Relaxed structures: Rh3NiAl4

In Rh3NiAl4, every Ni atom was replaced by Cu, Ir or Pt. Each began in the structure of Rh3NiAl4, and the atoms and the lattice relaxed within its symmetry.

Rh3NiAl4 (P4/mmm), relaxed in WC (GPAW):
{"group": "P4/mmm", "cell": {"a": 2.973, "c": 11.733}, "sites": [["Al", "2h", 0.5, 0.5, 0.1162], ["Al", "2h", 0.5, 0.5, 0.3716], ["Ni", "1a", 0, 0, 0], ["Rh", "1b", 0, 0, 0.5], ["Rh", "2g", 0, 0, 0.2439]]}

Rh3NiAl4 (P4/mmm), relaxed in LAK (VASP):
{"group": "P4/mmm", "cell": {"a": 2.999, "c": 11.767}, "sites": [["Al", "2h", 0.5, 0.5, 0.1163], ["Al", "2h", 0.5, 0.5, 0.3716], ["Ni", "1a", 0, 0, 0], ["Rh", "1b", 0, 0, 0.5], ["Rh", "2g", 0, 0, 0.2438]]}

Rh3NiAl4 (P4/mmm), relaxed in optB88-vdW (SIESTA):
{"group": "P4/mmm", "cell": {"a": 3.002, "c": 11.904}, "sites": [["Al", "2h", 0.5, 0.5, 0.1164], ["Al", "2h", 0.5, 0.5, 0.3718], ["Ni", "1a", 0, 0, 0], ["Rh", "1b", 0, 0, 0.5], ["Rh", "2g", 0, 0, 0.2443]]}

Rh3CuAl4 (P4/mmm), relaxed in WC (GPAW):
{"group": "P4/mmm", "cell": {"a": 2.969, "c": 12.021}, "sites": [["Al", "2h", 0.5, 0.5, 0.1236], ["Al", "2h", 0.5, 0.5, 0.374], ["Cu", "1a", 0, 0, 0], ["Rh", "1b", 0, 0, 0.5], ["Rh", "2g", 0, 0, 0.2479]]}

Rh3CuAl4 (P4/mmm), relaxed in BEEF-vdW (VASP):
{"group": "P4/mmm", "cell": {"a": 2.995, "c": 12.127}, "sites": [["Al", "2h", 0.5, 0.5, 0.1242], ["Al", "2h", 0.5, 0.5, 0.3742], ["Cu", "1a", 0, 0, 0], ["Rh", "1b", 0, 0, 0.5], ["Rh", "2g", 0, 0, 0.2483]]}

Rh3CuAl4 (P4/mmm), relaxed in LAK (VASP):
{"group": "P4/mmm", "cell": {"a": 2.993, "c": 12.07}, "sites": [["Al", "2h", 0.5, 0.5, 0.1237], ["Al", "2h", 0.5, 0.5, 0.374], ["Cu", "1a", 0, 0, 0], ["Rh", "1b", 0, 0, 0.5], ["Rh", "2g", 0, 0, 0.2479]]}

Rh3IrAl4 (P4/mmm), relaxed in WC (GPAW):
{"group": "P4/mmm", "cell": {"a": 2.988, "c": 11.96}, "sites": [["Al", "2h", 0.5, 0.5, 0.1266], ["Al", "2h", 0.5, 0.5, 0.3755], ["Ir", "1a", 0, 0, 0], ["Rh", "1b", 0, 0, 0.5], ["Rh", "2g", 0, 0, 0.2507]]}

Rh3IrAl4 (P4/mmm), relaxed in BEEF-vdW (VASP):
{"group": "P4/mmm", "cell": {"a": 3.012, "c": 12.051}, "sites": [["Al", "2h", 0.5, 0.5, 0.1265], ["Al", "2h", 0.5, 0.5, 0.3755], ["Ir", "1a", 0, 0, 0], ["Rh", "1b", 0, 0, 0.5], ["Rh", "2g", 0, 0, 0.2507]]}

Rh3IrAl4 (P4/mmm), relaxed in optB88-vdW (SIESTA):
{"group": "P4/mmm", "cell": {"a": 3.021, "c": 12.093}, "sites": [["Al", "2h", 0.5, 0.5, 0.1267], ["Al", "2h", 0.5, 0.5, 0.3755], ["Ir", "1a", 0, 0, 0], ["Rh", "1b", 0, 0, 0.5], ["Rh", "2g", 0, 0, 0.2509]]}

Rh3PtAl4 (P4/mmm), relaxed in PBEsol (our DFT code):
{"group": "P4/mmm", "cell": {"a": 3.029, "c": 11.711}, "sites": [["Al", "2h", 0.5, 0.5, 0.1291], ["Al", "2h", 0.5, 0.5, 0.3754], ["Pt", "1a", 0, 0, 0], ["Rh", "1b", 0, 0, 0.5], ["Rh", "2g", 0, 0, 0.2497]]}

Rh3PtAl4 (P4/mmm), relaxed in WC (GPAW):
{"group": "P4/mmm", "cell": {"a": 3.043, "c": 11.757}, "sites": [["Al", "2h", 0.5, 0.5, 0.129], ["Al", "2h", 0.5, 0.5, 0.3755], ["Pt", "1a", 0, 0, 0], ["Rh", "1b", 0, 0, 0.5], ["Rh", "2g", 0, 0, 0.2496]]}

Rh3PtAl4 (P4/mmm), relaxed in BEEF-vdW (VASP):
{"group": "P4/mmm", "cell": {"a": 3.067, "c": 11.862}, "sites": [["Al", "2h", 0.5, 0.5, 0.1292], ["Al", "2h", 0.5, 0.5, 0.3754], ["Pt", "1a", 0, 0, 0], ["Rh", "1b", 0, 0, 0.5], ["Rh", "2g", 0, 0, 0.2497]]}

Rh3PtAl4 (P4/mmm), relaxed in LAK (VASP):
{"group": "P4/mmm", "cell": {"a": 3.058, "c": 11.852}, "sites": [["Al", "2h", 0.5, 0.5, 0.1274], ["Al", "2h", 0.5, 0.5, 0.375], ["Pt", "1a", 0, 0, 0], ["Rh", "1b", 0, 0, 0.5], ["Rh", "2g", 0, 0, 0.249]]}

Rh3PtAl4 (P4/mmm), relaxed in HSE06 (our DFT code):
{"group": "P4/mmm", "cell": {"a": 3.027, "c": 11.712}, "sites": [["Al", "2h", 0.5, 0.5, 0.1286], ["Al", "2h", 0.5, 0.5, 0.3752], ["Pt", "1a", 0, 0, 0], ["Rh", "1b", 0, 0, 0.5], ["Rh", "2g", 0, 0, 0.2497]]}
